Relaxed structures: Si2GeO6

In Si2GeO6, a fraction x of the Si atoms was replaced by C. Every composition used one cell of 9 atoms with 2 of these sites, and the atoms and the lattice relaxed.

SiGeCO6 (P2), unstable to distortion according to a learned potential, relaxed in PBE (Quantum ESPRESSO):
{"group": "P2", "cell": {"a": 4.858, "b": 5.383, "c": 4.874, "beta": 118.01}, "sites": [["C", "1d", 0.5, 0.3312, 0.5], ["Ge", "1c", 0.5, 0.6509, 0], ["O", "2e", 0.1695, 0.8381, 0.8069], ["O", "2e", 0.254, 0.1864, 0.4687], ["O", "2e", 0.3751, 0.4785, 0.231], ["Si", "1b", 0, 0.0118, 0.5]]}
